Relaxed structures: Ge5SiN8

One point defect at a time was put into Ge5SiN8: N vacancy (next to 4 Ge); Ge vacancy (6-fold site); Ge vacancy (4-fold site). The perfect cell has 28 atoms. Its lattice was held, and the atoms relaxed.

A neutral Ge vacancy (6-fold site) in Ge5SiN8 (R-3m), 28-atom cell, spin-polarized, relaxed in PBEsol (GPAW):
{"group": "C2/m", "cell": {"a": 10.01, "b": 5.779, "c": 9.996, "beta": 109.5}, "sites": [["Ge", "2a", 0, 0, 0], ["Ge", "4e", 0.25, 0.25, 0], ["Ge", "4f", 0.25, 0.25, 0.5], ["Ge", "4i", 0.0622, 0, 0.6893], ["Ge", "4i", 0.065, 0.5, 0.1854], ["N", "4i", 0.1291, 0, 0.8886], ["N", "4i", 0.137, 0.5, 0.8731], ["N", "4i", 0.1393, 0, 0.3736], ["N", "4i", 0.1462, 0.5, 0.3804], ["N", "8j", 0.1323, 0.227, 0.1236], ["N", "8j", 0.1418, 0.2635, 0.6329], ["Si", "4i", 0.2446, 0.5, 0.7471]]}
